Relaxed structures: Ga5Al2N7

The amount of In in Ga5Al2N7 was varied, by putting it in place of one Ga atom (site 1 of 5) in cells of 56 and 14 atoms. In each cell the atoms and the lattice relaxed.

Ga5Al2N7 (R3m), relaxed in HSE06:
{"group": "R3m", "cell": {"a": 3.154, "c": 54.082}, "sites": [["Al", "3a", 0, 0, 0.143], ["Al", "3a", 0, 0, 0.2856], ["Ga", "3a", 0, 0, 0.4292], ["Ga", "3a", 0, 0, 0.5717], ["Ga", "3a", 0, 0, 0.7142], ["Ga", "3a", 0, 0, 0.8568], ["Ga", "3a", 0, 0, 0.9994], ["N", "3a", 0, 0, 0.0354], ["N", "3a", 0, 0, 0.1778], ["N", "3a", 0, 0, 0.3204], ["N", "3a", 0, 0, 0.4654], ["N", "3a", 0, 0, 0.608], ["N", "3a", 0, 0, 0.7502], ["N", "3a", 0, 0, 0.8928]]}

Ga5Al2N7 (R3m), relaxed in PBEsol:
{"group": "R3m", "cell": {"a": 3.157, "c": 54.117}, "sites": [["Al", "3a", 0, 0, 0.7145], ["Al", "3a", 0, 0, 0.8571], ["Ga", "3a", 0, 0, 0.0005], ["Ga", "3a", 0, 0, 0.1431], ["Ga", "3a", 0, 0, 0.2858], ["Ga", "3a", 0, 0, 0.4283], ["Ga", "3a", 0, 0, 0.5709], ["N", "3a", 0, 0, 0.1072], ["N", "3a", 0, 0, 0.2498], ["N", "3a", 0, 0, 0.3921], ["N", "3a", 0, 0, 0.5347], ["N", "3a", 0, 0, 0.6796], ["N", "3a", 0, 0, 0.8221], ["N", "3a", 0, 0, 0.9646]]}

In substituting for Ga (site 1 of 5) in Ga5Al2N7 (R3m), 5% In, relaxed in HSE06:
{"group": "R3m", "cell": {"a": 6.332, "c": 54.322}, "sites": [["Al", "3a", 0, 0, 0.1429], ["Al", "3a", 0, 0, 0.2854], ["Al", "9b", 0.0036, 0.5018, 0.2848], ["Al", "9b", 0.1669, 0.3338, 0.4766], ["Ga", "3a", 0, 0, 0.4301], ["Ga", "3a", 0, 0, 0.5709], ["Ga", "3a", 0, 0, 0.7143], ["Ga", "3a", 0, 0, 0.8569], ["Ga", "9b", 0.0004, 0.5002, 0.4294], ["Ga", "9b", 0.0007, 0.5004, 0.8567], ["Ga", "9b", 0.1669, 0.3339, 0.9048], ["Ga", "9b", 0.1671, 0.3341, 0.3326], ["Ga", "9b", 0.1686, 0.3371, 0.0485], ["In", "3a", 0, 0, 0.9999], ["N", "3a", 0, 0, 0.0387], ["N", "3a", 0, 0, 0.1776], ["N", "3a", 0, 0, 0.3204], ["N", "3a", 0, 0, 0.466], ["N", "3a", 0, 0, 0.6066], ["N", "3a", 0, 0, 0.7503], ["N", "3a", 0, 0, 0.8928], ["N", "9b", 0.0006, 0.5003, 0.4655], ["N", "9b", 0.0006, 0.5003, 0.0354], ["N", "9b", 0.0009, 0.5005, 0.8924], ["N", "9b", 0.019, 0.5095, 0.3192], ["N", "9b", 0.1669, 0.3337, 0.5113], ["N", "9b", 0.1669, 0.3337, 0.941], ["N", "9b", 0.1679, 0.3358, 0.0843]]}

In substituting for Ga (site 1 of 5) in Ga5Al2N7 (R3m), 5% In, relaxed in r2SCAN:
{"group": "R3m", "cell": {"a": 6.334, "c": 54.352}, "sites": [["Al", "3a", 0, 0, 0.7146], ["Al", "3a", 0, 0, 0.857], ["Al", "9b", 0.0005, 0.5002, 0.8568], ["Al", "9b", 0.1684, 0.3369, 0.0486], ["Ga", "3a", 0, 0, 0.1431], ["Ga", "3a", 0, 0, 0.2858], ["Ga", "3a", 0, 0, 0.4291], ["Ga", "3a", 0, 0, 0.5699], ["Ga", "9b", 0.0005, 0.5003, 0.4285], ["Ga", "9b", 0.0006, 0.5003, 0.0008], ["Ga", "9b", 0.004, 0.502, 0.2848], ["Ga", "9b", 0.1669, 0.3339, 0.4766], ["Ga", "9b", 0.167, 0.334, 0.9039], ["In", "3a", 0, 0, 0], ["N", "3a", 0, 0, 0.1072], ["N", "3a", 0, 0, 0.2498], ["N", "3a", 0, 0, 0.3934], ["N", "3a", 0, 0, 0.534], ["N", "3a", 0, 0, 0.6797], ["N", "3a", 0, 0, 0.8223], ["N", "3a", 0, 0, 0.9612], ["N", "9b", 0.0004, 0.5002, 0.3923], ["N", "9b", 0.0006, 0.5003, 0.8221], ["N", "9b", 0.0024, 0.5012, 0.249], ["N", "9b", 0.1669, 0.3338, 0.8678], ["N", "9b", 0.167, 0.3339, 0.2979], ["N", "9b", 0.1672, 0.3344, 0.4409], ["N", "9b", 0.1765, 0.353, 0.0142]]}

In substituting for Ga (site 1 of 5) in Ga5Al2N7 (R3m), 20% In, relaxed in HSE06:
14
Lattice="1.5992 2.7699 0 -1.5992 2.7699 0 0 -1.8466 18.3951" pbc="T T T"
N 0 0 2.147
Ga 0 3.693 2.793
N 0 3.693 4.738
Ga 0 1.847 5.391
N 0 1.847 7.345
Al 0 0 7.932
N 0 0 9.81
Ga 0 3.693 10.469
N 0 3.693 12.409
Ga 0 1.847 13.063
N 0 1.847 15.017
Al 0 0 15.603
N 0 0 17.462
In 0 3.693 18.383

In substituting for Ga (site 1 of 5) in Ga5Al2N7 (R3m), 20% In, relaxed in PBEsol:
14
Lattice="1.6001 2.7715 0 -1.6001 2.7715 0 0 -1.8477 18.418" pbc="T T T"
N 0 0 2.158
Ga 0 3.695 2.8
N 0 3.695 4.746
Ga 0 1.848 5.398
N 0 1.848 7.353
Al 0 0 7.939
N 0 0 9.823
Ga 0 3.695 10.482
N 0 3.695 12.423
Ga 0 1.848 13.076
N 0 1.848 15.031
Al 0 0 15.616
N 0 0 17.479
In 0 -1.848 18.415

In substituting for Ga (site 1 of 5) in Ga5Al2N7 (R3m), 20% In, relaxed in r2SCAN:
14
Lattice="1.5996 2.7707 0 -1.5996 2.7707 0 0 -1.8471 18.4231" pbc="T T T"
N 0 0 2.161
Ga 0 3.694 2.805
N 0 3.694 4.75
Ga 0 1.847 5.403
N 0 1.847 7.358
Al 0 0 7.943
N 0 0 9.823
Ga 0 3.694 10.485
N 0 3.694 12.425
Ga 0 1.847 13.079
N 0 1.847 15.034
Al 0 0 15.619
N 0 0 17.478
In 0 3.694 18.416
